Tetragonal LaVBN from first principles

LaVBN was derived from LaNiBN (P4/nmm) by replacing Ni by V.

How was it computed?
Structure relaxed by PBEsol in our DFT code. Relaxed separately: the machine-learned potential PET-OMat-S, r2SCAN (our DFT code) and PBE (VASP).

Computing times, on virtual CPUs of a shared Intel Xeon (Granite Rapids) server
Method | k-points | One run
PBEsol (our DFT code) | 10×10×5 | 2.4 min on 1 CPU
PBE (VASP) | 10×10×5 | not given
r2SCAN (our DFT code) | 10×10×5 | 2.4 min on 2 CPUs
PET-OMat-S | n/a | under 1 s on 1 CPU
One run is the wall time to compute the 8-atom cell from scratch, at fixed geometry with those k-points, plus any analysis of its bands, orbitals and charges, which differs between methods.

The density of states is a broadened average over interpolated bands, and can be 20% or more from the value at the Fermi level itself. The spins were started parallel, and another order may lie lower.

Where are the atoms?
The crystal is tetragonal (P4/nmm). Its primitive cell in fractional coordinates:
a, b, c = 3.629, 3.629, 8.377 Å; α, β, γ = 90°, 90°, 90°
B 0.5 0 0.6838
B 0 0.5 0.3162
N 0 0.5 0.1441
N 0.5 0 0.8559
V 0.5 0.5 0.5
V 0 0 0.5
La 0.5 0 0.1638
La 0 0.5 0.8362

What does the calculation predict?
Property | Method and value
Formation energy (eV/atom) | PBEsol gives −0.817, PET-OMat-S gives −0.818, PBE gives −0.776
Spin moment per atom (μB) | PBEsol gives 0.10, r2SCAN gives 0.26, PBE gives 0.12
Volume per atom (Å³) | PBEsol gives 13.79, PET-OMat-S gives 14.17, PBE gives 14.25
Bulk modulus (GPa) | PET-OMat-S gives 134
Density of states at E_F (states/eV per atom) | PBEsol gives 0.75, r2SCAN gives 0.44, PBE gives 0.70
Shear modulus (GPa) | PET-OMat-S gives 72
Debye temperature from elasticity (K) | PET-OMat-S gives 464
Highest phonon at Γ (cm⁻¹) | PET-OMat-S gives 962

It has no band gap in PBEsol, and the states at the Fermi level are mainly V d.

What is known of its stability?
At 0 K, PBEsol in the program VASP finds no imaginary vibration at the zone centre.